Tetragonal LaTi2Ga4 from first principles

The starting structure is a calculated one from the Alexandria database (agm002190564).

The geometry is from r2SCAN (our DFT code, 500 eV cutoff) under symmetry constraints. Single-point runs followed with the hybrid HSE06 (our DFT code). Values from PBEsol (our DFT code) and the machine-learned potential PET-OMat-S follow a separate relaxation.

Computing times, on virtual CPUs of a shared Intel Xeon server
Method | k-points | One run
r2SCAN (our DFT code) | 9×9×9 | 97 s on 1 CPU
PBEsol (our DFT code) | 9×9×9 | 76 s on 1 CPU
SCAN (GPAW) | 9×9×9 | not given
HSE06 (our DFT code) | 7×7×7 | 63 s on 6 CPUs
HISS (our DFT code) | 7×7×7 | 74 s on 6 CPUs
PET-OMat-S | n/a | under 1 s on 1 CPU
PBEsol+DMFT (w2dynamics) | 8×8×8 | not given
One run is the wall time to compute the 7-atom cell from scratch, at fixed geometry with those k-points, plus any analysis of its bands, orbitals and charges, which differs between methods. DMFT's k-points and times are for primitive cells, which can have fewer atoms, and one run covers its bands and all the iterations of its loop.

HSE06 tends to make a metal's bands too wide and its moments too large, so a GGA is often nearer to measurement. The density of states is a broadened average over interpolated bands, and can be 20% or more from the value at the Fermi level itself.

data_LaTi2Ga4
_symmetry_space_group_name_H-M 'I4/mmm'
_symmetry_Int_Tables_number 139
_cell_length_a 6.902
_cell_length_b 6.902
_cell_length_c 5.473
_cell_angle_alpha 90
_cell_angle_beta 90
_cell_angle_gamma 90
loop_
_atom_site_label
_atom_site_fract_x
_atom_site_fract_y
_atom_site_fract_z
Ti1 0 0.5 0.25
Ga1 0.3053 0.3053 0
La1 0 0 0

Property | r2SCAN | HSE06 | PBEsol | PET-OMat-S
Formation energy (eV/atom) | −0.538 | n/a | −0.529 | −0.503
Volume per atom (Å³) | 18.62 | n/a | 18.07 | 18.79
Bulk modulus (GPa) | n/a | n/a | 95 | 82
Density of states at E_F (states/eV per atom) | 0.77 | 0.55 | 0.87 | n/a
Shear modulus (GPa) | n/a | n/a | 27 | 37
Highest phonon at Γ (cm⁻¹) | n/a | n/a | 263 | 263

It has no band gap in r2SCAN. It has none in HSE06 or HISS either. Dynamical mean-field theory (PBEsol+DMFT in w2dynamics; U = 3.7 eV and J = 0.57 eV on Ti d; no 4f states) describes the paramagnet at 600 K. Such results depend on U and J. The paramagnet is a Fermi liquid. It has a mass enhancement of 1.2 and no large unscreened d moment.

At 0 K, PBEsol finds an imaginary vibration in a supercell of 56 atoms, which may only come from too few k-points.